Relaxed structures: Y3Ru2Ni

One point defect at a time was put into Y3Ru2Ni: Y vacancy (14-fold site); Ru-on-Y antisite (8-fold site); Ru vacancy. The perfect cell has 24 atoms. Its lattice was held, and the atoms relaxed.

A neutral Ru vacancy in Y3Ru2Ni (P4/mmm), 24-atom cell, relaxed in r2SCAN:
{"group": "I4mm", "cell": {"a": 6.815, "c": 20.052}, "sites": [["Ni", "2a", 0, 0, 0.5033], ["Ni", "2a", 0, 0, 0.9966], ["Ni", "4b", 0, 0.5, 0.4987], ["Ru", "2a", 0, 0, 0.1626], ["Ru", "2a", 0, 0, 0.6657], ["Ru", "2a", 0, 0, 0.8371], ["Ru", "4b", 0, 0.5, 0.1647], ["Ru", "4b", 0, 0.5, 0.3369], ["Y", "8c", 0.249, 0.249, 0.7494], ["Y", "8c", 0.2492, 0.2492, 0.9165], ["Y", "8c", 0.25, 0.25, 0.0835]]}

A neutral Ru vacancy in Y3Ru2Ni (P4/mmm), 24-atom cell, relaxed in PBEsol:
{"group": "I4mm", "cell": {"a": 6.742, "c": 19.836}, "sites": [["Ni", "2a", 0, 0, 0.5034], ["Ni", "2a", 0, 0, 0.9965], ["Ni", "4b", 0, 0.5, 0.4987], ["Ru", "2a", 0, 0, 0.1623], ["Ru", "2a", 0, 0, 0.6661], ["Ru", "2a", 0, 0, 0.837], ["Ru", "4b", 0, 0.5, 0.1648], ["Ru", "4b", 0, 0.5, 0.3368], ["Y", "8c", 0.2495, 0.2495, 0.9166], ["Y", "8c", 0.2496, 0.2496, 0.7496], ["Y", "8c", 0.25, 0.25, 0.0833]]}

A neutral Ru vacancy in Y3Ru2Ni (P4/mmm), 24-atom cell, relaxed in r2SCAN+rVV10:
{"group": "I4mm", "cell": {"a": 6.788, "c": 19.965}, "sites": [["Ni", "2a", 0, 0, 0.5033], ["Ni", "2a", 0, 0, 0.9966], ["Ni", "4b", 0, 0.5, 0.4987], ["Ru", "2a", 0, 0, 0.1626], ["Ru", "2a", 0, 0, 0.6658], ["Ru", "2a", 0, 0, 0.837], ["Ru", "4b", 0, 0.5, 0.1647], ["Ru", "4b", 0, 0.5, 0.3369], ["Y", "8c", 0.2494, 0.2494, 0.7495], ["Y", "8c", 0.2496, 0.2496, 0.9166], ["Y", "8c", 0.25, 0.25, 0.0833]]}
